Relaxed structures: Ni3Si

In Ni3Si, every Ni atom was replaced by Nb or Ir. Each began in the structure of Ni3Si, and the atoms and the lattice relaxed within its symmetry.

Nb3Si (Pm-3m), unstable to distortion according to a learned potential, relaxed in PBE (VASP):
{"group": "Pm-3m", "cell": {"a": 4.066}, "sites": [["Nb", "3c", 0, 0.5, 0.5], ["Si", "1a", 0, 0, 0]]}

Ir3Si (Pm-3m), unstable to distortion according to a learned potential, relaxed in r2SCAN (VASP):
{"group": "Pm-3m", "cell": {"a": 3.808}, "sites": [["Ir", "3c", 0, 0.5, 0.5], ["Si", "1a", 0, 0, 0]]}

Ir3Si (Pm-3m), held on the lattice of Ni3Si, relaxed in PBE (VASP):
{"group": "Pm-3m", "cell": {"a": 3.505}, "sites": [["Ir", "3c", 0, 0.5, 0.5], ["Si", "1a", 0, 0, 0]]}

Ir3Si (Pm-3m), held on the lattice of Ni3Si, relaxed in r2SCAN (VASP):
{"group": "Pm-3m", "cell": {"a": 3.465}, "sites": [["Ir", "3c", 0, 0.5, 0.5], ["Si", "1a", 0, 0, 0]]}
